Crystal record: TaBrCl (P3m1)

This crystal was derived from VBrCl (P3m1) by replacing V by Ta.

Structure relaxed by r2SCAN+D3(BJ) in our DFT code. Relaxed separately: the hybrid HSE06+D3(BJ) (our DFT code) and rVV10 (our DFT code).

Computing times, on virtual CPUs of a shared Intel Xeon server
Method | k-points | One run
r2SCAN+D3(BJ) (our DFT code) | 12×12×7 | 60 s on 1 CPU
rVV10 (our DFT code) | 12×12×7 | 36 s on 1 CPU
r2SCAN+rVV10 (VASP) | 12×12×7 | not given
mTASK (VASP) | 12×12×7 | not given
HSE06+D3(BJ) (our DFT code) | 11×11×7 | 2 min on 4 CPUs
RPA@r2SCAN (VASP) | n/a | not given
One run is the wall time to compute the 3-atom cell from scratch, at fixed geometry with those k-points, plus any analysis of its bands, orbitals and charges, which differs between methods. The RPA's time for a cell covers about twenty starts of its program, on the primitive cell and several k-meshes, which count as one run.

The cell's proportions changed by 40% as it relaxed. A machine-learned potential finds that this structure, once disturbed, distorts and gains at least 78 meV per atom. The formation energy's elemental references include the Br2 molecule. HSE06+D3(BJ) (our DFT code): In tests on layered crystals, this functional made a layer's own lattice about 1% too small, and put the layers about 3% too close. HSE06+D3(BJ) tends to make a metal's bands too wide and its moments too large, so a GGA is often nearer to measurement. The density of states is a broadened average over interpolated bands, and can be 20% or more from the value at the Fermi level itself.

Property | Method and value
Formation energy (eV/atom) | r2SCAN+D3(BJ) gives −0.878, HSE06+D3(BJ) gives −0.818, rVV10 gives −0.803
Volume per atom (Å³) | r2SCAN+D3(BJ) gives 20.71, HSE06+D3(BJ) gives 19.52, rVV10 gives 21.40
Bulk modulus (GPa) | rVV10 gives 47
Density of states at E_F (states/eV per atom) | r2SCAN+D3(BJ) gives 0.38, HSE06+D3(BJ) gives 0.32, rVV10 gives 0.41
Shear modulus (GPa) | rVV10 gives 10
Highest phonon at Γ (cm⁻¹) | r2SCAN+D3(BJ) gives 283, HSE06+D3(BJ) gives 296, rVV10 gives 265

It has no band gap in r2SCAN+D3(BJ), and the states at the Fermi level are mainly Ta d. It has none in HSE06+D3(BJ) either. Local-orbital LDA in the program SIESTA disagrees on the formation energy, giving −1.211 eV/atom.

At 0 K, r2SCAN+D3(BJ) finds no imaginary vibration at the zone centre, though HSE06+D3(BJ) finds it unstable against strain. The RPA's numerical error is about 5 meV per atom in a crystal with a clear gap and 15 in one without (40 in a magnetic metal), or at times three times that, so it doesn't resolve smaller differences. In RPA@r2SCAN (VASP), at the r2SCAN+D3(BJ) geometry, this crystal's formation energy from the elements is −0.794 eV/atom.

The crystal is trigonal (P3m1). Its primitive cell in extended XYZ format, in Å:
3
Lattice="3.2013 0 0 -1.6007 2.7724 0 0 0 7.0002" pbc="T T T"
Cl 1.601 0.924 5.251
Ta 0 0 0.025
Br 0 1.848 1.947